Magnetic moments of Li2Ag3MnF8 (P1)

The starting structure is that of Li5CuF8 (R-3m), with Cu replaced by Mn, and the Li on one of its sites replaced by Ag.

Method
VASP relaxed the atoms and the lattice in PBE+U, with PBE PAW potentials (Li_sv, F, Mn_pv, Ag), a 520 eV cutoff, Gaussian smearing of 0.05 eV, U = 3.9 eV on Mn d and 5×5×5 k-points along the computed cell's own vectors. r2SCAN was run once at that geometry, with no U, from the same starting spins. The spins are collinear and spin–orbit coupling is left out, so no moment has an orbital part. An atom's moment is the part within a sphere round it, so the atoms' moments needn't add up to the cell's. In a test, such moments on V to Ni lay typically 0.2 to 0.4 μB from measured ordered moments. In a test, a search of spin orders like the one below ended with antiparallel spins for three in four known antiferromagnets, and with parallel ones for seven in eight ferromagnets.

Computing times, on virtual CPUs of a shared Intel Xeon server
Method | k-points | Work | Runs | Total CPU time
PBE+U (VASP) | 5×5×5 | 1 cell of 14 atoms, relaxed | 27 | 28 h
r2SCAN (VASP) | 5×5×5 | 1 cell of 14 atoms, fixed geometry | 1 | 3.9 h
A total includes any relaxation, mostly from another method's geometry, and further runs for band edges, spin states, other properties or references, whose cells and meshes can differ.

The relaxed crystal lies within 0.1 Å of the higher symmetry P-1. In a test of crystals so near a higher symmetry, about one in twenty had stopped over 1 meV per atom short of its minimum. The PBE+U formation energy is against the pure elements, each relaxed by the same method but with no U on Mn. It includes the fitted corrections of Wang et al. (2021) that the Materials Project uses: −0.462 eV for each F and −1.668 eV for each Mn. In a test on known compounds, such values lay typically 0.05 eV per atom from measured enthalpies, and over 0.18 in one case of ten. It doesn't show whether the crystal is stable against other compounds.

Structure
The crystal is triclinic, P1 (No. 1), with a = 5.971 Å, b = 6.061 Å, c = 6.877 Å, α = 94.2°, β = 110.3°, γ = 119.1°. These and the sites are of the conventional cell, and the computed one has 14 atoms.

Element | Site | Position | Spin moment in PBE+U (μB) | Spin moment in r2SCAN (μB)
Li | 1a | 0.7113, 0.8655, 0.5649 | 0.00 | 0.00
Li | 1a | 0.2834, 0.1311, 0.4311 | 0.00 | 0.00
F | 1a | 0.4057, 0.7111, 0.6634 | −0.01 | 0.01
F | 1a | 0.5386, 0.7662, 0.2611 | 0.00 | 0.00
F | 1a | 0.9433, 0.2406, 0.6998 | 0.04 | 0.05
F | 1a | 0.0409, 0.2787, 0.3237 | −0.01 | 0.00
F | 1a | 0.9534, 0.7175, 0.6721 | −0.01 | 0.00
F | 1a | 0.0513, 0.7562, 0.2966 | 0.04 | 0.05
F | 1a | 0.4553, 0.2293, 0.7349 | 0.00 | 0.00
F | 1a | 0.5890, 0.2851, 0.3325 | −0.01 | 0.01
Mn | 1a | 0.9973, 0.4983, 0.4979 | 3.85 | 3.76
Ag | 1a | 0.4955, 0.4965, 0.9981 | 0.00 | 0.00
Ag | 1a | 1/2, 0.9985, 0.9982 | 0.00 | 0.00
Ag | 1a | 0.9969, 1/2, 0.9975 | 0.00 | 0.00

Results
Net spin moment of the 14-atom cell: PBE+U gives 4.00 μB, r2SCAN gives 4.00 μB
Formation energy: PBE+U gives −2.197 eV/atom
Volume: PBE+U gives 13.92 Å³ per atom

In PBE+U the state given has parallel spins, and a gap at the computed k-points. Its spins started with sizes of 5 μB on Mn. The crystal was first relaxed from a start with parallel spins, and two other patterns of signs were then tried at that geometry. The first state was taken further. The nearest other had antiparallel spins that cancel, and lay 5 meV per atom of Mn above it. So small a difference leaves the true order open. While the symmetry was kept, the lowest of these states had partly filled d levels and no gap. So it was relaxed again with no symmetry, which lets the d orbitals fill otherwise. That lowered it by 30 meV per atom, and gave the structure and values here. The orders weren't compared again. Any distortions of under 0.02 Å were then averaged out. The crystal started in the space group R-3m and ended in P1. That change may belong to this one state at 0 K, and need not be seen in a sample.